Relaxed structures from a DFT study of O on As's site in AlAs (F-43m); O relaxed off the site

They can include metastable forms, forms that only their symmetry keeps from distorting, and reference structures, such as a clean host or a free molecule. Many lattices were held, and may come from another functional.

A supercell with the defect (32 Al, 31 As and 1 O atoms, charge -1), relaxed in r2SCAN:
64
Lattice="0 11.3537 0 -11.3537 0 0 0 0 11.3537" pbc="T T T"
Al -5.745 0.055 0.01
Al -2.789 2.83 0.013
Al -8.764 3.032 0.249
Al -11.203 11.314 0.323
As -4.249 1.409 1.422
As -1.293 4.149 1.419
As -7.036 4.337 1.417
As -9.933 7.067 1.418
As -4.23 7.094 1.436
As -7.171 9.963 1.419
As -1.45 9.881 1.469
O -10.244 0.683 1.729
Al -10.694 2.56 2.179
Al -8.838 11.314 2.688
Al -5.71 2.819 2.812
Al -2.785 5.578 2.807
Al -5.69 8.544 2.837
Al -2.797 0.03 2.883
Al -8.486 5.677 2.869
Al -0.024 8.445 2.863
As -7.237 1.364 4.122
As -1.244 1.493 4.082
As -9.934 4.149 4.131
As -4.251 4.204 4.243
As -1.438 7.026 4.276
As -7.08 7.119 4.283
As -9.984 9.881 4.288
As -4.261 9.95 4.264
Al -5.732 0.018 5.636
Al -0.044 0.03 5.635
Al -8.528 2.83 5.628
Al -2.754 2.774 5.593
Al -11.322 5.578 5.623
Al -5.651 5.656 5.659
Al -8.509 8.531 5.698
Al -2.838 8.508 5.677
As -9.937 1.409 7.087
As -4.253 1.42 7.092
As -7.086 4.231 7.065
As -1.405 4.204 7.09
As -9.951 7.094 7.068
As -4.257 7.09 7.096
As -1.425 9.95 7.1
As -7.118 9.979 7.128
Al -11.327 2.819 8.548
Al -8.493 5.693 8.46
Al -2.821 5.656 8.49
Al -11.352 8.544 8.529
Al -5.666 8.545 8.505
Al -2.798 0.018 8.571
Al -8.526 0.055 8.583
Al -5.719 2.823 8.557
As -4.226 4.231 9.925
As -9.932 4.337 9.875
As -7.068 7.09 9.906
As -1.444 7.119 9.918
As -9.934 9.963 10.01
As -4.289 9.979 9.957
As -1.283 1.364 10.076
As -7.239 1.534 10.077
Al -5.622 5.693 11.332
Al -0.031 5.677 11.325
Al -8.504 8.478 11.342
Al -2.859 8.532 11.348

A supercell with the defect (108 Al, 107 As and 1 O atoms, charge -1), relaxed in r2SCAN:
216
Lattice="0 17.0306 0 -17.0306 0 0 0 0 17.0306" pbc="T T T"
Al -5.663 0.011 0.015
Al -11.44 0.051 0.007
Al -8.524 2.838 0.003
Al -2.777 2.841 0.021
Al -5.657 5.658 0.001
Al -14.192 8.51 -0.001
Al -0.003 11.34 0.004
Al -11.348 11.35 0.001
Al -5.687 11.366 0.001
Al -8.541 14.221 0.005
Al -2.846 14.175 0.006
Al -14.455 3.033 0.262
Al -16.881 16.993 0.336
As -9.959 1.424 1.417
As -4.225 1.409 1.424
As -7.091 4.246 1.419
As -1.274 4.152 1.419
As -12.722 4.35 1.41
As -15.603 7.084 1.411
As -9.907 7.119 1.42
As -4.218 7.051 1.424
As -12.768 9.931 1.418
As -7.084 9.937 1.427
As -1.424 9.922 1.422
As -15.62 12.753 1.428
As -9.96 12.798 1.425
As -4.266 12.765 1.43
As -12.866 15.649 1.421
As -7.1 15.62 1.421
As -1.453 15.549 1.466
O -15.931 0.68 1.739
Al -16.374 2.555 2.182
Al -14.527 16.993 2.69
Al -8.529 0.011 2.83
Al -11.411 2.84 2.813
Al -5.656 2.824 2.828
Al -2.747 5.587 2.801
Al -8.523 5.657 2.834
Al -17.02 8.496 2.828
Al -11.342 8.522 2.841
Al -5.662 8.479 2.83
Al -14.196 11.34 2.842
Al -2.853 11.328 2.843
Al -8.518 11.369 2.836
Al -11.408 14.226 2.835
Al -5.673 14.206 2.843
Al -2.784 0.023 2.885
Al -14.166 5.685 2.863
Al -0.035 14.133 2.874
As -12.936 1.375 4.103
As -1.221 1.491 4.059
As -15.611 4.151 4.113
As -9.96 4.236 4.247
As -4.217 4.23 4.237
As -1.401 7.064 4.24
As -9.958 15.621 4.244
As -7.095 1.416 4.251
As -12.758 7.121 4.274
As -7.091 7.068 4.254
As -15.614 9.922 4.263
As -9.922 9.94 4.262
As -4.265 9.906 4.263
As -1.45 12.726 4.289
As -12.779 12.765 4.259
As -7.098 12.784 4.261
As -15.658 15.549 4.291
As -4.25 15.619 4.262
Al -11.448 0.014 5.586
Al -0.046 0.023 5.623
Al -14.213 2.84 5.616
Al -2.718 2.779 5.557
Al -16.993 5.587 5.586
Al -5.669 0.003 5.677
Al -8.528 2.829 5.663
Al -5.65 5.643 5.656
Al -11.356 5.671 5.674
Al -14.189 8.515 5.69
Al -8.505 8.503 5.67
Al -2.826 8.48 5.664
Al -5.679 11.348 5.674
Al -0.004 11.328 5.691
Al -11.35 11.356 5.679
Al -14.198 14.175 5.685
Al -8.529 14.207 5.673
Al -2.848 14.191 5.687
As -9.984 1.404 7.046
As -4.206 1.428 7.045
As -15.617 1.409 7.063
As -12.781 4.235 7.07
As -7.089 4.239 7.081
As -1.399 4.229 7.056
As -15.616 7.051 7.056
As -9.927 7.088 7.093
As -4.251 7.073 7.09
As -12.772 9.944 7.108
As -7.095 9.928 7.096
As -1.424 9.906 7.104
As -15.622 12.765 7.104
As -9.938 12.784 7.101
As -4.266 12.767 7.105
As -12.787 15.619 7.082
As -7.103 15.621 7.097
As -1.423 15.619 7.089
Al -14.208 0.011 8.502
Al -8.54 0.01 8.5
Al -2.838 0.003 8.508
Al -17.02 2.824 8.495
Al -11.364 2.83 8.499
Al -5.65 2.822 8.488
Al -2.818 5.643 8.488
Al -14.193 5.658 8.496
Al -8.503 5.663 8.505
Al -17.022 8.478 8.501
Al -11.349 8.511 8.512
Al -5.668 8.503 8.506
Al -2.836 11.348 8.517
Al -14.193 11.366 8.525
Al -8.514 11.357 8.513
Al -11.36 14.214 8.513
Al -5.682 14.199 8.52
Al -0.004 14.205 8.512
As -12.781 1.418 9.933
As -7.092 1.419 9.931
As -1.412 1.416 9.934
As -15.611 4.246 9.929
As -9.931 4.244 9.921
As -4.243 4.239 9.927
As -12.772 7.084 9.92
As -7.09 7.088 9.929
As -1.416 7.068 9.929
As -15.619 9.937 9.922
As -9.934 9.939 9.933
As -4.258 9.928 9.934
As -12.78 12.8 9.945
As -7.101 12.779 9.939
As -1.423 12.784 9.936
As -15.614 15.62 9.938
As -9.947 15.63 9.946
As -4.259 15.621 9.942
Al -11.346 5.668 11.344
Al -5.667 5.663 11.342
Al -14.188 8.523 11.329
Al -8.508 8.516 11.347
Al -2.832 8.503 11.343
Al -11.352 11.371 11.349
Al -17.022 0.011 11.368
Al -11.371 0.014 11.378
Al -5.662 0.01 11.378
Al -14.196 2.838 11.362
Al -8.529 2.83 11.367
Al -2.825 2.83 11.366
Al -17.026 5.657 11.361
Al -17.029 11.37 11.357
Al -5.674 11.357 11.353
Al -14.197 14.22 11.379
Al -8.518 14.208 11.356
Al -2.834 14.207 11.367
As -15.612 7.12 12.745
As -15.609 1.424 12.797
As -9.979 1.442 12.817
As -4.207 1.404 12.823
As -7.082 4.244 12.769
As -1.409 4.236 12.799
As -12.769 4.263 12.77
As -9.925 7.094 12.764
As -4.255 7.088 12.766
As -12.77 9.941 12.756
As -7.095 9.939 12.772
As -1.424 9.941 12.761
As -15.617 12.798 12.799
As -9.938 12.791 12.777
As -4.263 12.784 12.777
As -12.798 15.648 12.82
As -7.108 15.63 12.786
As -1.405 15.621 12.796
Al -8.54 0.014 14.21
Al -17.005 2.84 14.25
Al -5.661 2.83 14.203
Al -14.176 5.719 14.157
Al -8.505 5.668 14.184
Al -2.836 5.671 14.194
Al -11.34 8.531 14.179
Al -5.673 8.512 14.187
Al -0.002 8.522 14.18
Al -14.193 11.35 14.186
Al -8.51 11.371 14.191
Al -2.841 11.356 14.188
Al -17.027 14.226 14.246
Al -11.363 14.209 14.201
Al -5.675 14.214 14.199
Al -2.748 0.014 14.286
Al -14.199 0.051 14.278
Al -11.437 2.841 14.275
As -7.095 1.418 15.62
As -4.232 4.235 15.62
As -9.931 4.263 15.608
As -15.602 4.35 15.56
As -12.756 7.122 15.595
As -7.081 7.084 15.61
As -1.435 7.121 15.597
As -15.611 9.931 15.606
As -9.917 9.941 15.608
As -4.269 9.944 15.611
As -12.767 12.757 15.605
As -7.107 12.8 15.618
As -1.421 12.765 15.617
As -9.982 15.648 15.636
As -4.244 15.619 15.626
As -15.614 15.65 15.705
As -1.264 1.375 15.775
As -12.936 1.537 15.774
Al -11.319 5.719 17.014
Al -0.024 5.685 17.004
Al -8.491 8.522 17.027
Al -2.851 8.515 17.028
Al -14.189 14.162 17.028

A supercell with the defect (32 Al, 31 As and 1 O atoms, charge -1), relaxed in HSE06 with r2SCAN's correction to the forces for the k-mesh:
64
Lattice="0 11.3524 0 -11.3524 0 0 0 0 11.3524" pbc="T T T"
Al -5.745 0.057 0.01
Al -2.788 2.83 0.013
Al -8.766 3.033 0.251
Al -11.2 11.312 0.324
As -4.248 1.408 1.422
As -1.29 4.146 1.422
As -7.035 4.336 1.416
As -9.932 7.066 1.418
As -4.228 7.092 1.437
As -7.17 9.962 1.418
As -1.45 9.88 1.47
O -10.239 0.683 1.725
Al -10.691 2.565 2.177
Al -8.838 11.312 2.686
Al -5.71 2.818 2.812
Al -2.784 5.576 2.808
Al -5.689 8.542 2.836
Al -2.795 0.032 2.885
Al -8.486 5.674 2.869
Al -0.025 8.443 2.863
As -7.238 1.363 4.12
As -1.239 1.498 4.078
As -9.936 4.146 4.129
As -4.251 4.202 4.243
As -1.438 7.024 4.277
As -7.08 7.118 4.282
As -9.984 9.88 4.288
As -4.261 9.949 4.264
Al -5.732 0.018 5.636
Al -0.047 0.032 5.634
Al -8.528 2.83 5.627
Al -2.753 2.772 5.591
Al -11.322 5.576 5.622
Al -5.651 5.655 5.658
Al -8.508 8.531 5.697
Al -2.838 8.507 5.677
As -9.936 1.408 7.086
As -4.252 1.42 7.091
As -7.085 4.23 7.064
As -1.405 4.202 7.089
As -9.951 7.092 7.066
As -4.257 7.089 7.096
As -1.426 9.949 7.1
As -7.118 9.978 7.128
Al -11.326 2.818 8.548
Al -8.491 5.693 8.458
Al -2.82 5.655 8.489
Al -11.351 8.542 8.528
Al -5.665 8.544 8.504
Al -2.797 0.018 8.57
Al -8.524 0.057 8.583
Al -5.719 2.822 8.557
As -4.225 4.23 9.924
As -9.931 4.336 9.874
As -7.067 7.089 9.905
As -1.444 7.118 9.918
As -9.932 9.962 10.008
As -4.289 9.978 9.956
As -1.282 1.363 10.076
As -7.24 1.537 10.078
Al -5.62 5.693 11.33
Al -0.03 5.674 11.324
Al -8.502 8.477 11.341
Al -2.859 8.531 11.347

A supercell with the defect (32 Al, 31 As and 1 O atoms, charge -1), relaxed in PBEsol with r2SCAN's correction to the forces for the k-mesh:
64
Lattice="0 11.3638 0 -11.3638 0 0 0 0 11.3638" pbc="T T T"
Al -5.752 0.059 0.007
Al -2.79 2.835 0.015
Al -8.786 3.016 0.263
Al -11.21 11.326 0.319
As -4.25 1.409 1.422
As -1.288 4.144 1.436
As -7.048 4.333 1.416
As -9.943 7.069 1.42
As -4.234 7.098 1.44
As -7.176 9.973 1.419
As -1.453 9.89 1.47
O -10.251 0.686 1.729
Al -10.723 2.55 2.2
Al -8.841 11.326 2.687
Al -5.717 2.817 2.815
Al -2.789 5.582 2.809
Al -5.693 8.554 2.839
Al -2.79 0.039 2.886
Al -8.497 5.677 2.876
Al -0.024 8.452 2.865
As -7.248 1.361 4.122
As -1.221 1.523 4.062
As -9.958 4.144 4.129
As -4.258 4.206 4.246
As -1.441 7.03 4.282
As -7.087 7.126 4.287
As -9.992 9.891 4.294
As -4.26 9.965 4.266
Al -5.737 0.022 5.638
Al -0.045 0.039 5.631
Al -8.537 2.835 5.631
Al -2.749 2.779 5.59
Al -11.331 5.582 5.63
Al -5.656 5.661 5.665
Al -8.515 8.541 5.707
Al -2.84 8.519 5.681
As -9.945 1.409 7.091
As -4.252 1.425 7.093
As -7.092 4.232 7.07
As -1.405 4.205 7.099
As -9.962 7.098 7.075
As -4.261 7.097 7.102
As -7.122 9.992 7.136
As -1.425 9.965 7.101
Al -8.499 5.695 8.468
Al -2.823 5.661 8.497
Al -11.362 8.554 8.535
Al -5.67 8.554 8.511
Al -2.797 0.022 8.578
Al -8.53 0.059 8.593
Al -11.337 2.817 8.558
Al -5.725 2.821 8.566
As -4.229 4.232 9.933
As -9.939 4.333 9.89
As -7.073 7.094 9.914
As -1.446 7.126 9.928
As -9.942 9.973 10.017
As -4.295 9.992 9.963
As -1.281 1.361 10.089
As -7.254 1.545 10.095
Al -5.627 5.695 11.341
Al -0.035 5.677 11.338
Al -8.511 8.483 11.352
Al -2.866 8.541 11.356
